Relaxed structures: FeCo2Ni4

Films of FeCo2Ni4 with (11-20) faces were cut to different thicknesses. Each has the bulk's composition, and bare surfaces. Indices refer to the conventional cell of the ordered crystal (R-3m). The in-plane lattice was held at the bulk's, and all atoms relaxed.

The (11-20) surface of FeCo2Ni4 (R-3m), 3.7 Å film, spin-polarized, relaxed in PBEsol:
21
Lattice="14.1814 0 0 -0.4238 4.2252 0 0 0 15.4516" pbc="T T F"
Fe 7.091 0 6.553
Ni 13.098 0.588 6.581
Ni 4.916 1.235 6.583
Co 10.988 1.789 6.616
Co 2.769 2.436 6.616
Ni 8.842 2.99 6.583
Ni 0.659 3.637 6.581
Co 2.985 0.321 7.726
Ni 9.047 0.877 7.726
Ni 0.856 1.527 7.726
Fe 6.879 2.113 7.726
Ni 12.901 2.698 7.726
Ni 4.711 3.348 7.726
Co 10.772 3.904 7.726
Co 10.988 1.789 8.836
Co 2.769 2.436 8.836
Fe 7.091 0 8.898
Ni 13.098 0.588 8.871
Ni 4.916 1.235 8.869
Ni 8.842 2.99 8.869
Ni 0.659 3.637 8.871

The (11-20) surface of FeCo2Ni4 (R-3m), 4.9 Å film, spin-polarized, relaxed in PBEsol:
28
Lattice="14.1814 0 0 -0.4238 4.2252 0 0 0 16.6775" pbc="T T F"
Fe 7.091 0 6.489
Ni 13.087 0.599 6.604
Ni 4.93 1.236 6.608
Co 10.974 1.789 6.648
Co 2.784 2.436 6.648
Ni 8.827 2.989 6.608
Ni 0.67 3.626 6.604
Co 2.996 0.322 7.679
Ni 9.021 0.871 7.651
Ni 0.859 1.522 7.672
Fe 6.879 2.113 7.687
Ni 12.898 2.703 7.672
Ni 4.737 3.354 7.651
Co 10.762 3.903 7.679
Fe 7.091 0 8.991
Ni 13.11 0.591 9.005
Ni 4.949 1.242 9.026
Co 10.974 1.791 8.999
Co 2.784 2.434 8.999
Ni 8.809 2.983 9.026
Ni 0.647 3.634 9.005
Co 2.996 0.324 10.029
Co 10.762 3.901 10.029
Ni 9.039 0.876 10.07
Ni 0.882 1.514 10.074
Ni 12.876 2.711 10.074
Ni 4.718 3.349 10.07
Fe 6.879 2.113 10.189

The (11-20) surface of FeCo2Ni4 (R-3m), 6.1 Å film, spin-polarized, relaxed in PBEsol:
35
Lattice="14.1814 0 0 -0.4238 4.2252 0 0 0 17.9033" pbc="T T F"
Fe 7.091 0 6.49
Ni 13.094 0.59 6.6
Ni 4.916 1.233 6.596
Co 10.978 1.79 6.634
Co 2.779 2.435 6.634
Ni 8.841 2.992 6.596
Ni 0.663 3.635 6.6
Co 2.987 0.318 7.699
Ni 9.028 0.87 7.677
Ni 0.861 1.522 7.683
Fe 6.879 2.113 7.654
Ni 12.897 2.703 7.683
Ni 4.73 3.355 7.677
Co 10.771 3.907 7.699
Fe 7.091 0 8.952
Ni 13.102 0.595 8.952
Ni 4.932 1.238 8.952
Co 10.976 1.796 8.952
Co 2.782 2.429 8.952
Ni 8.826 2.987 8.952
Ni 0.655 3.63 8.952
Co 2.987 0.318 10.204
Ni 9.028 0.87 10.226
Ni 0.861 1.522 10.22
Fe 6.879 2.113 10.249
Ni 12.897 2.703 10.22
Ni 4.73 3.355 10.226
Co 10.771 3.907 10.204
Ni 13.094 0.59 11.304
Ni 4.916 1.233 11.307
Co 10.978 1.79 11.269
Co 2.779 2.435 11.269
Ni 8.841 2.992 11.307
Ni 0.663 3.635 11.304
Fe 7.091 0 11.413
